K2Mn2CoO4 (C2/c)

The starting structure is that of Rb2Mn3O4 (C2/c), with the Mn on one of its sites replaced by Co, and Rb replaced by K.

VASP relaxed the atoms and the lattice in PBE+U, with PBE PAW potentials (O, K_sv, Mn_pv, Co), a 520 eV cutoff, Gaussian smearing of 0.05 eV, U = 3.9 eV on Mn d, U = 3.32 eV on Co d and 4×4×4 k-points along the computed cell's own vectors. r2SCAN was run once at that geometry, with no U, from the same starting spins. The spins are collinear and spin–orbit coupling is left out, so no moment has an orbital part. An atom's moment is the part within a sphere round it, so the atoms' moments needn't add up to the cell's. In a test, such moments on V to Ni lay typically 0.2 to 0.4 μB from measured ordered moments. In a test, a search of spin orders like the one below ended with antiparallel spins for three in four known antiferromagnets, and with parallel ones for seven in eight ferromagnets.

Computing times, on virtual CPUs of a shared Intel Xeon server
Method | k-points | Work | Runs | Total CPU time
PBE+U (VASP) | 4×4×4 | 1 cell of 18 atoms, relaxed | 8 | 6.2 h
r2SCAN (VASP) | 4×4×4 | 1 cell of 18 atoms, fixed geometry | 1 | 76 min
A total includes any relaxation, mostly from another method's geometry, and further runs for band edges, spin states, other properties or references, whose cells and meshes can differ.

The PBE+U formation energy is against the pure elements, each relaxed by the same method but with no U on Mn or Co. It includes the fitted corrections of Wang et al. (2021) that the Materials Project uses: −0.687 eV for each O, −1.668 eV for each Mn and −1.638 eV for each Co. In a test on known compounds, such values lay typically 0.05 eV per atom from measured enthalpies, and over 0.18 in one case of ten. It doesn't show whether the crystal is stable against other compounds.

The crystal is monoclinic (C2/c). Its 18-atom cell in POSCAR format:
K2Mn2CoO4
1.0
7.5475 -3.3656 -0.0533
7.5475 3.3656 -0.0533
-1.2384 0 5.6736
O K Mn Co
8 4 4 2
Direct
0.227 0.8787 0.0367
0.1213 0.773 0.4633
0.773 0.1213 0.9633
0.8787 0.227 0.5367
0.116 0.3686 0.2765
0.6314 0.884 0.2235
0.884 0.6314 0.7235
0.3686 0.116 0.7765
0.7457 0.4896 0.9893
0.5104 0.2543 0.5107
0.2543 0.5104 0.0107
0.4896 0.7457 0.4893
0.3051 0.075 0.0783
0.925 0.6949 0.4217
0.6949 0.925 0.9217
0.075 0.3051 0.5783
0.986 0.014 0.25
0.014 0.986 0.75

Spin moments in μB, in the same order of atoms:
PBE+U: 0.02 0.02 −0.02 −0.02 0.03 0.03 −0.03 −0.03 0.00 0.00 0.00 0.00 4.49 4.49 −4.49 −4.49 2.63 −2.63
r2SCAN: 0.04 0.04 −0.04 −0.04 0.04 0.04 −0.04 −0.04 0.00 0.00 0.00 0.00 4.34 4.34 −4.34 −4.34 2.55 −2.55

Net spin moment of the 18-atom cell: PBE+U gives 0.00 μB, r2SCAN gives 0.00 μB
Formation energy: PBE+U gives −1.669 eV/atom
Volume: PBE+U gives 15.99 Å³ per atom

In PBE+U the state given has antiparallel spins that cancel, and a gap at the computed k-points. Its spins started with sizes of 5 μB on Mn and 4 μB on Co. The crystal was first relaxed from a start with parallel spins, and two other patterns of signs were then tried at that geometry. The lower lay 81 meV per atom of Co or Mn below the first state, so it was relaxed in its turn and is the one given. The first had parallel spins, with a net moment of 26.00 μB for this cell. An order that wasn't tried may lie lower. The relaxation kept the symmetry of the atoms and their starting spins. Any distortions of under 0.02 Å were then averaged out.